Relaxed structures: HfZr2TiSe8

Biaxial strain was applied to HfZr2TiSe8 in the (100) plane. Positive strain is tensile. Indices refer to the conventional cell of the ordered crystal (P2/m). The atoms and the rest of the lattice relaxed, so that the only stress is the imposed one.

HfZr2TiSe8 (P2/m), -1% biaxial strain in the (100) plane, relaxed in r2SCAN+D3(BJ) (VASP):
{"group": "P2/m", "cell": {"a": 6.163, "b": 3.684, "c": 12.75, "beta": 90.04}, "sites": [["Hf", "1a", 0, 0, 0], ["Se", "2m", 0.2554, 0, 0.6588], ["Se", "2m", 0.2578, 0, 0.1672], ["Se", "2n", 0.2471, 0.5, 0.4242], ["Se", "2n", 0.2563, 0.5, 0.9167], ["Ti", "1c", 0, 0, 0.5], ["Zr", "2n", 0, 0.5, 0.7461]]}

HfZr2TiSe8 (P2/m), -1% biaxial strain in the (100) plane, relaxed in rev-vdW-DF2 (VASP):
{"group": "P2/m", "cell": {"a": 6.138, "b": 3.666, "c": 12.683, "beta": 90.05}, "sites": [["Hf", "1a", 0, 0, 0], ["Se", "2m", 0.2617, 0, 0.6589], ["Se", "2m", 0.2637, 0, 0.1674], ["Se", "2n", 0.2528, 0.5, 0.4242], ["Se", "2n", 0.2625, 0.5, 0.9164], ["Ti", "1c", 0, 0, 0.5], ["Zr", "2n", 0.0002, 0.5, 0.7457]]}

HfZr2TiSe8 (P2/m), -0.5% biaxial strain in the (100) plane, relaxed in r2SCAN+D3(BJ) (VASP):
{"group": "P2/m", "cell": {"a": 6.149, "b": 3.703, "c": 12.814, "beta": 90.04}, "sites": [["Hf", "1a", 0, 0, 0], ["Se", "2m", 0.2546, 0, 0.6588], ["Se", "2m", 0.2571, 0, 0.1672], ["Se", "2n", 0.2465, 0.5, 0.4242], ["Se", "2n", 0.2555, 0.5, 0.9167], ["Ti", "1c", 0, 0, 0.5], ["Zr", "2n", 0.0001, 0.5, 0.2539]]}

HfZr2TiSe8 (P2/m), -0.5% biaxial strain in the (100) plane, relaxed in rev-vdW-DF2 (VASP):
{"group": "P2/m", "cell": {"a": 6.119, "b": 3.685, "c": 12.747, "beta": 90.05}, "sites": [["Hf", "1a", 0, 0, 0], ["Se", "2m", 0.2611, 0, 0.6589], ["Se", "2m", 0.2631, 0, 0.1674], ["Se", "2n", 0.2523, 0.5, 0.4242], ["Se", "2n", 0.2619, 0.5, 0.9164], ["Ti", "1c", 0, 0, 0.5], ["Zr", "2n", 0.0001, 0.5, 0.7457]]}

HfZr2TiSe8 (P2/m), +0.5% biaxial strain in the (100) plane, relaxed in r2SCAN+D3(BJ) (VASP):
{"group": "P2/m", "cell": {"a": 6.121, "b": 3.74, "c": 12.943, "beta": 90.04}, "sites": [["Hf", "1a", 0, 0, 0], ["Se", "2m", 0.253, 0, 0.6588], ["Se", "2m", 0.2556, 0, 0.1672], ["Se", "2n", 0.2452, 0.5, 0.4242], ["Se", "2n", 0.254, 0.5, 0.9167], ["Ti", "1c", 0, 0, 0.5], ["Zr", "2n", 0.0003, 0.5, 0.2539]]}

HfZr2TiSe8 (P2/m), +0.5% biaxial strain in the (100) plane, relaxed in rev-vdW-DF2 (VASP):
{"group": "P2/m", "cell": {"a": 6.083, "b": 3.722, "c": 12.875, "beta": 90.05}, "sites": [["Hf", "1a", 0, 0, 0], ["Se", "2m", 0.2597, 0, 0.6589], ["Se", "2m", 0.2618, 0, 0.1674], ["Se", "2n", 0.2512, 0.5, 0.4242], ["Se", "2n", 0.2606, 0.5, 0.9165], ["Ti", "1c", 0, 0, 0.5], ["Zr", "2n", 0.0001, 0.5, 0.2543]]}

HfZr2TiSe8 (P2/m), +1% biaxial strain in the (100) plane, relaxed in r2SCAN+D3(BJ) (VASP):
{"group": "P2/m", "cell": {"a": 6.106, "b": 3.759, "c": 13.007, "beta": 90.04}, "sites": [["Hf", "1a", 0, 0, 0], ["Se", "2m", 0.2522, 0, 0.6588], ["Se", "2m", 0.2549, 0, 0.1672], ["Se", "2n", 0.2446, 0.5, 0.4242], ["Se", "2n", 0.2533, 0.5, 0.9168], ["Ti", "1c", 0, 0, 0.5], ["Zr", "2n", 0.0003, 0.5, 0.2539]]}

HfZr2TiSe8 (P2/m), +1% biaxial strain in the (100) plane, relaxed in rev-vdW-DF2 (VASP):
{"group": "P2/m", "cell": {"a": 6.067, "b": 3.74, "c": 12.939, "beta": 90.05}, "sites": [["Hf", "1a", 0, 0, 0], ["Se", "2m", 0.259, 0, 0.6588], ["Se", "2m", 0.2611, 0, 0.1674], ["Se", "2n", 0.2507, 0.5, 0.4242], ["Se", "2n", 0.2598, 0.5, 0.9165], ["Ti", "1c", 0, 0, 0.5], ["Zr", "2n", 0.0002, 0.5, 0.2543]]}

HfZr2TiSe8 (P2/m), +1% biaxial strain in the (100) plane, other dimensions held, relaxed in r2SCAN+D3(BJ) (VASP):
{"group": "P2/m", "cell": {"a": 6.136, "b": 3.759, "c": 13.007, "beta": 90.04}, "sites": [["Hf", "1a", 0, 0, 0], ["Se", "2m", 0.2511, 0, 0.6588], ["Se", "2m", 0.2539, 0, 0.1671], ["Se", "2n", 0.2437, 0.5, 0.4242], ["Se", "2n", 0.2522, 0.5, 0.9167], ["Ti", "1c", 0, 0, 0.5], ["Zr", "2n", 0.0005, 0.5, 0.2539]]}

HfZr2TiSe8 (P2/m), +1% biaxial strain in the (100) plane, other dimensions held, relaxed in rev-vdW-DF2 (VASP):
{"group": "P2/m", "cell": {"a": 6.101, "b": 3.74, "c": 12.939, "beta": 90.05}, "sites": [["Hf", "1a", 0, 0, 0], ["Se", "2m", 0.2575, 0, 0.6589], ["Se", "2m", 0.26, 0, 0.1674], ["Se", "2n", 0.2495, 0.5, 0.4242], ["Se", "2n", 0.2586, 0.5, 0.9165], ["Ti", "1c", 0, 0, 0.5], ["Zr", "2n", 0.0003, 0.5, 0.2542]]}
